Crystal record: Cs2Fe2Cl3I3 (Cm)

This crystal was modelled from Cs2Cu2Cl3I3 (Cm; itself made from CsCuCl3 by substitution) by replacing Cu by Fe.

How was it computed?
GPAW relaxed the cell in PBE, with GPAW's PBE PAW data sets, plane waves to 600 eV, Gaussian smearing of 0.1 eV. That geometry also served for the hybrid HSEsol (VASP) and AM05+U (VASP; U = 4.3 eV on Fe d, U = 7 eV on Cu d).

Computing times, on virtual CPUs of a shared server
Method | k-points | One run
PBE (GPAW) | 5×5×4 | 5.3 min on 8 CPUs
AM05+U (VASP) | 5×5×4 | not given
LAK (VASP) | 5×5×4 | not given
HSEsol (VASP) | 3×3×2 | not given
One run is the wall time to compute the 10-atom cell from scratch, at fixed geometry with those k-points, plus any analysis of its bands, orbitals and charges, which differs between methods.

The cell's proportions changed by 24% as it relaxed. Spin-orbit coupling is left out of the properties listed below, though the crystal holds I. The formation energy's elemental references include the I2 molecule. The spins were started parallel, and another order may lie lower.

Where are the atoms?
The crystal is monoclinic (Cm). Its primitive cell in POSCAR format:
Cs2Fe2Cl3I3
1.0
7.0116 -4.0803 -0.1495
7.0116 4.0803 -0.1495
-0.1704 0 6.2517
Cl Fe I Cs
3 2 3 2
Direct
0.8605 0.8605 0.7073
0.1226 0.7035 0.214
0.7035 0.1226 0.214
0.9906 0.9906 0.4395
0.9904 0.9904 0.0064
0.1665 0.1665 0.2421
0.827 0.3187 0.732
0.3187 0.827 0.732
0.6839 0.6839 0.2456
0.3363 0.3363 0.7571

What does the calculation predict?
Property | PBE | HSEsol | AM05+U
Band gap (eV) | 0.10 | 2.99 | 2.17
Formation energy (eV/atom) | −1.067 | n/a | n/a
Spin moment per atom (μB) | 0.80 | 0.80 | 0.80
Volume per atom (Å³) | 35.75 | n/a | n/a

The PBE gap is so narrow that the bands may be crossed or inverted. The machine-learned potential MACE-MPA-0 disagrees on the volume per atom, giving 38.58 Å³.

What is known of its stability?
At 0 K, the machine-learned potential MACE-MPA-0 finds it unstable, with imaginary vibration in a supercell of 80 atoms (down to 27i cm⁻¹).